CrZnSe2 (P3m1)

CrZnSe2 was modelled from MnZnSe2 (P3m1) by replacing Mn by Cr.

We optimised the atoms and lattice with plane-wave PBEsol in VASP, keeping the symmetry. For comparison we relaxed it with the machine-learned potential PET-OMat-S.

Computing times, on virtual CPUs of a shared server
Method | k-points | One run
PBEsol (VASP) | 11×11×6 | 4.3 min on 2 CPUs
PET-OMat-S | n/a | under 1 s on 1 CPU
One run is the wall time to compute the 4-atom cell from scratch, at fixed geometry with those k-points, plus any analysis of its bands, orbitals and charges, which differs between methods.

The density of states is a broadened average over interpolated bands, and can be 20% or more from the value at the Fermi level itself. The Fermi velocity is from interpolated bands, which at times puts it 10 to 20% too low. The spins were started parallel, and another order may lie lower.

data_CrZnSe2
_symmetry_space_group_name_H-M 'P3m1'
_symmetry_Int_Tables_number 156
_cell_length_a 3.938
_cell_length_b 3.938
_cell_length_c 6.794
_cell_angle_alpha 90
_cell_angle_beta 90
_cell_angle_gamma 120
loop_
_atom_site_label
_atom_site_fract_x
_atom_site_fract_y
_atom_site_fract_z
Cr1 0.3333 0.6667 0.4936
Zn1 0.6667 0.3333 0.9966
Se1 0.3333 0.6667 0.1237
Se2 0.6667 0.3333 0.6341

At 0 K, PET-OMat-S finds no imaginary vibration in a supercell of 32 atoms.

Property | PBEsol | PET-OMat-S
Formation energy (eV/atom) | −0.312 | −0.410
Spin moment per atom (μB) | 1.00 | n/a
Volume per atom (Å³) | 22.81 | 24.08
Bulk modulus (GPa) | n/a | 54
Density of states at E_F (states/eV per atom) | 0.39 | n/a
Mean Fermi velocity (10⁵ m/s) | 3.0 | n/a

It has no band gap in PBEsol, and the states at the Fermi level are mainly Cr d.